Relaxed structures: Bi2SSe2

A second layer was laid on a sheet of Bi2SSe2, in different stackings. The atoms and the in-plane lattice relaxed, and the threefold axis kept the layers from sliding.

A sheet of Bi2SSe2, relaxed in PBE+D3(BJ) (Quantum ESPRESSO):
5
Lattice="4.0719 0 0 -2.036 3.5264 0 0 0 19.8072" pbc="T T F"
Se 2.036 1.175 6.474
Bi 0 2.351 8.081
S 0 0 9.904
Bi 2.036 1.175 11.726
Se 0 2.351 13.333

A sheet of Bi2SSe2, two layers, parallel, Se over Bi, relaxed in PBE+D3(BJ) (Quantum ESPRESSO):
10
Lattice="4.0738 0 0 -2.0369 3.528 0 0 0 29.7153" pbc="T T F"
Se 2.037 1.176 6.586
Bi 0 2.352 8.191
S 0 0 10.012
Bi 2.037 1.176 11.827
Se 0 2.352 13.434
Se 2.037 1.176 16.281
Bi 0 2.352 17.888
S 0 0 19.703
Bi 2.037 1.176 21.524
Se 0 2.352 23.13

A sheet of Bi2SSe2, two layers, parallel, Se over S, relaxed in PBE+D3(BJ) (Quantum ESPRESSO):
10
Lattice="4.0794 0 0 -2.0397 3.5329 0 0 0 29.7153" pbc="T T F"
Se 2.04 1.178 6.73
Bi 0 2.355 8.331
S 0 0 10.15
Bi 2.04 1.178 11.962
Se 0 2.355 13.568
Se 0 0 16.147
Bi 2.04 1.178 17.753
S 0 2.355 19.565
Bi 0 0 21.384
Se 2.04 1.178 22.986

A sheet of Bi2SSe2, two layers, parallel, Se over Se, relaxed in PBE+D3(BJ) (Quantum ESPRESSO):
10
Lattice="4.068 0 0 -2.034 3.523 0 0 0 30.4153" pbc="T T F"
Se 2.034 1.174 6.586
Bi 0 2.349 8.195
S 0 0 10.018
Bi 2.034 1.174 11.839
Se 0 2.349 13.451
Se 0 2.349 16.964
Bi 0 0 18.576
S 2.034 1.174 20.397
Bi 0 2.349 22.22
Se 0 0 23.829

A sheet of Bi2SSe2, two layers, turned 180°, Se over Bi, relaxed in PBE+D3(BJ) (Quantum ESPRESSO):
10
Lattice="4.0751 0 0 -2.0375 3.5291 0 0 0 29.7153" pbc="T T F"
Se 2.038 1.176 6.663
Bi 0 2.353 8.268
S 0 0 10.089
Bi 2.038 1.176 11.905
Se 0 2.353 13.512
Se 2.038 1.176 16.202
Bi 0 0 17.808
S 0 2.353 19.628
Bi 2.038 1.176 21.449
Se 0 0 23.054
